Crystal record: NiAg3 (Cmmm)

NiAg3 was derived from AuAg3 (Cmmm; itself made from Ag by substitution) by replacing Au by Ni.

VASP relaxed the cell in PBE, with PBE PAW potentials (Ni, Ag), a 450 eV cutoff, Gaussian smearing of 0.1 eV. A copy was also relaxed with the machine-learned potential PET-OMat-S.

Computing times, on virtual CPUs of a shared server
Method | k-points | One run
PBE (VASP) | 8×8×13 | 1.8 min on 1 CPU
r2SCAN (VASP) | 8×8×13 | 9.1 min on 1 CPU
PET-OMat-S | n/a | under 1 s on 1 CPU
One run is the wall time to compute the 4-atom cell from scratch, at fixed geometry with those k-points, plus any analysis of its bands, orbitals and charges, which differs between methods.

The density of states is a broadened average over interpolated bands, and can be 20% or more from the value at the Fermi level itself. The orbitals' densities at the program's own Fermi level add up to more than the PBE density of states. Two such values in three are over 10% too low, and some by half. The properties listed below are for a state with no moment on Ni. The Fermi velocity is from interpolated bands, which at times puts it 10 to 20% too low.

Formation energy (eV/atom): PBE gives 0.175, PET-OMat-S gives 0.173
Volume per atom (Å³): PBE gives 16.04, PET-OMat-S gives 15.98
Bulk modulus (GPa): PBE gives 109, PET-OMat-S gives 108
Density of states at E_F (states/eV per atom): PBE gives 0.58
Shear modulus (GPa): PBE gives 35, PET-OMat-S gives 33
Debye temperature from elasticity (K): PBE gives 250, PET-OMat-S gives 242
Highest phonon at Γ (cm⁻¹): PBE gives 208, PET-OMat-S gives 210
Mean Fermi velocity (10⁵ m/s): PBE gives 4.7

It has no band gap in PBE, and the states at the Fermi level are mainly Ni d.

At 0 K, PBE finds no imaginary vibration at the zone centre, though PET-OMat-S finds a vibration that is very soft or unstable. In PBE it is unstable against its elements.

Orthorhombic, Cmmm (No. 65), with a = 5.685 Å, b = 7.891 Å, c = 2.861 Å
Ag 2a (0, 0, 0), 4f (1/4, 1/4, 1/2)
Ni 2b (0, 1/2, 0)